Relaxed structures: Rh4NiIn5

In Rh4NiIn5, one In atom in 20 (site 1 of 3) was replaced by Al or Pb. All runs used one cell of 40 atoms, in which the atoms and the lattice relaxed.

Rh4NiIn5 (P4/mmm), relaxed in PBEsol:
{"group": "P4/mmm", "cell": {"a": 3.129, "c": 16.313}, "sites": [["In", "1d", 0.5, 0.5, 0.5], ["In", "2h", 0.5, 0.5, 0.0942], ["In", "2h", 0.5, 0.5, 0.297], ["Ni", "1a", 0, 0, 0], ["Rh", "2g", 0, 0, 0.1962], ["Rh", "2g", 0, 0, 0.3988]]}

Al substituting for In (site 1 of 3) in Rh4NiIn5 (P4/mmm), 1 in 20, relaxed in r2SCAN:
{"group": "I4/mmm", "cell": {"a": 6.294, "c": 32.408}, "sites": [["Al", "2b", 0, 0, 0.5], ["In", "2a", 0, 0, 0], ["In", "4c", 0, 0.5, 0], ["In", "4e", 0, 0, 0.0995], ["In", "4e", 0, 0, 0.2025], ["In", "4e", 0, 0, 0.2977], ["In", "4e", 0, 0, 0.3991], ["In", "8g", 0, 0.5, 0.1004], ["In", "8g", 0, 0.5, 0.2024], ["Ni", "8f", 0.25, 0.25, 0.25], ["Rh", "16m", 0.2435, 0.2435, 0.4515], ["Rh", "16m", 0.249, 0.249, 0.1506]]}

Al substituting for In (site 1 of 3) in Rh4NiIn5 (P4/mmm), 1 in 20, relaxed in PBEsol:
{"group": "I4/mmm", "cell": {"a": 6.257, "c": 32.345}, "sites": [["Al", "2b", 0, 0, 0.5], ["In", "2a", 0, 0, 0], ["In", "4c", 0, 0.5, 0], ["In", "4e", 0, 0, 0.0995], ["In", "4e", 0, 0, 0.2026], ["In", "4e", 0, 0, 0.2977], ["In", "4e", 0, 0, 0.399], ["In", "8g", 0, 0.5, 0.1004], ["In", "8g", 0, 0.5, 0.2025], ["Ni", "8f", 0.25, 0.25, 0.25], ["Rh", "16m", 0.2436, 0.2436, 0.4514], ["Rh", "16m", 0.2489, 0.2489, 0.1507]]}

Pb substituting for In (site 1 of 3) in Rh4NiIn5 (P4/mmm), 1 in 20, relaxed in r2SCAN:
{"group": "I4/mmm", "cell": {"a": 6.272, "c": 33.13}, "sites": [["In", "2a", 0, 0, 0], ["In", "4c", 0, 0.5, 0], ["In", "4e", 0, 0, 0.1022], ["In", "4e", 0, 0, 0.2032], ["In", "4e", 0, 0, 0.2968], ["In", "4e", 0, 0, 0.3969], ["In", "8g", 0, 0.5, 0.1023], ["In", "8g", 0, 0.5, 0.2032], ["Ni", "8f", 0.25, 0.25, 0.25], ["Pb", "2b", 0, 0, 0.5], ["Rh", "16m", 0.2496, 0.2496, 0.1527], ["Rh", "16m", 0.25, 0.25, 0.0514]]}

Pb substituting for In (site 1 of 3) in Rh4NiIn5 (P4/mmm), 1 in 20, relaxed in PBEsol:
{"group": "I4/mmm", "cell": {"a": 6.233, "c": 33.078}, "sites": [["In", "2a", 0, 0, 0], ["In", "4c", 0, 0.5, 0], ["In", "4e", 0, 0, 0.1023], ["In", "4e", 0, 0, 0.2033], ["In", "4e", 0, 0, 0.2968], ["In", "4e", 0, 0, 0.397], ["In", "8g", 0, 0.5, 0.1023], ["In", "8g", 0, 0.5, 0.2032], ["Ni", "8f", 0.25, 0.25, 0.25], ["Pb", "2b", 0, 0, 0.5], ["Rh", "16m", 0.2497, 0.2497, 0.1528], ["Rh", "16m", 0.2497, 0.2497, 0.0516]]}
